Relaxed structures: Ge3Si3N8

Hydrostatic pressure was applied to Ge3Si3N8. The atoms and the lattice relaxed at each pressure.

Ge3Si3N8 (Pm), at 2 GPa, relaxed in PBEsol:
{"group": "Pm", "cell": {"a": 7.788, "b": 2.986, "c": 7.819, "beta": 119.68}, "sites": [["Ge", "1a", 0.1658, 0, 0.7612], ["Ge", "1a", 0.5974, 0, 0.8297], ["Ge", "1b", 0.4093, 0.5, 0.1762], ["N", "1a", 0.33, 0, 0.6578], ["N", "1a", 0.3359, 0, 0.0263], ["N", "1a", 0.6944, 0, 0.656], ["N", "1a", 0.9721, 0, 0.3054], ["N", "1b", 0.0157, 0.5, 0.6982], ["N", "1b", 0.2933, 0.5, 0.333], ["N", "1b", 0.6774, 0.5, 0.3389], ["N", "1b", 0.6841, 0.5, 0.9843], ["Si", "1a", 0.2293, 0, 0.4048], ["Si", "1b", 0.7621, 0.5, 0.5885], ["Si", "1b", 0.8331, 0.5, 0.2396]]}

Ge3Si3N8 (Pm), at 4 GPa, relaxed in PBEsol:
{"group": "Pm", "cell": {"a": 7.763, "b": 2.978, "c": 7.793, "beta": 119.64}, "sites": [["Ge", "1a", 0.1651, 0, 0.7607], ["Ge", "1a", 0.5972, 0, 0.8303], ["Ge", "1b", 0.4096, 0.5, 0.1756], ["N", "1a", 0.3299, 0, 0.6577], ["N", "1a", 0.3367, 0, 0.0256], ["N", "1a", 0.6931, 0, 0.6556], ["N", "1a", 0.9728, 0, 0.306], ["N", "1b", 0.0149, 0.5, 0.6987], ["N", "1b", 0.2935, 0.5, 0.3324], ["N", "1b", 0.6775, 0.5, 0.339], ["N", "1b", 0.6848, 0.5, 0.9849], ["Si", "1a", 0.23, 0, 0.4047], ["Si", "1b", 0.7612, 0.5, 0.5885], ["Si", "1b", 0.8338, 0.5, 0.2402]]}

Ge3Si3N8 (Pm), at 6 GPa, relaxed in PBEsol:
{"group": "Pm", "cell": {"a": 7.737, "b": 2.971, "c": 7.767, "beta": 119.6}, "sites": [["Ge", "1a", 0.1643, 0, 0.7602], ["Ge", "1a", 0.5969, 0, 0.831], ["Ge", "1b", 0.4099, 0.5, 0.1749], ["N", "1a", 0.3297, 0, 0.6576], ["N", "1a", 0.3375, 0, 0.0249], ["N", "1a", 0.6918, 0, 0.6552], ["N", "1a", 0.9734, 0, 0.3066], ["N", "1b", 0.0142, 0.5, 0.6994], ["N", "1b", 0.2937, 0.5, 0.3318], ["N", "1b", 0.6777, 0.5, 0.339], ["N", "1b", 0.6856, 0.5, 0.9854], ["Si", "1a", 0.2306, 0, 0.4046], ["Si", "1b", 0.7602, 0.5, 0.5885], ["Si", "1b", 0.8346, 0.5, 0.2408]]}
